Ca2Rh2Fe2As3P (C2)

This crystal was derived from CaRuFeP2 (I-4m2) by replacing Ru by Rh, then replacing 75% of the P by As in an ordered pattern.

Method
PBEsol: plane-wave DFT (GPAW), gave the structure
SevenNet-l3i5: machine-learned potential, relaxed for itself
r2SCAN: meta-GGA DFT (VASP), relaxed for itself

Computing times, on virtual CPUs of a shared Intel Xeon server
Method | k-points | One run
PBEsol (GPAW) | 6×7×7 | 98 s on 8 CPUs
r2SCAN (VASP) | 6×7×7 | not given
SevenNet-l3i5 | n/a | under 1 s on 1 CPU
One run is the wall time to compute the 10-atom cell from scratch, at fixed geometry with those k-points, plus any analysis of its bands, orbitals and charges, which differs between methods.

The properties listed below are for a state with no moment on Fe. The formation energy's elemental references include orthorhombic P. The density of states is a broadened average over interpolated bands, and can be 20% or more from the value at the Fermi level itself.

Structure
{"space_group": "C2 (No. 5)", "abc_angstrom": [5.631, 10.312, 5.64], "angles": [90, 90.33, 90], "sites": [["As", "2a", 0, 0.6205, 0], ["As", "2b", 0, 0.1302, 0.5], ["As", "2b", 0, 0.8741, 0.5], ["P", "2a", 0, 0.3637, 0], ["Ca", "2a", 0, 0.9992, 0], ["Ca", "2b", 0, 0.498, 0.5], ["Fe", "4c", 0.2469, 0.253, 0.2448], ["Rh", "4c", 0.2515, 0.7542, 0.2435]]}

Stability
At 0 K, SevenNet-l3i5 finds no imaginary vibration in a supercell of 80 atoms.

Properties
Property | Method and value
Formation energy (eV/atom) | PBEsol gives −0.721, SevenNet-l3i5 gives −0.707, r2SCAN gives −0.681
Volume per atom (Å³) | PBEsol gives 16.38, SevenNet-l3i5 gives 16.66, r2SCAN gives 17.27
Bulk modulus (GPa) | SevenNet-l3i5 gives 82
Density of states within 0.4 eV of E_F (states/eV per atom) | PBEsol gives 0.63, r2SCAN gives 0.46

It has no band gap in PBEsol, and the states at the Fermi level are mainly Fe d and Rh d.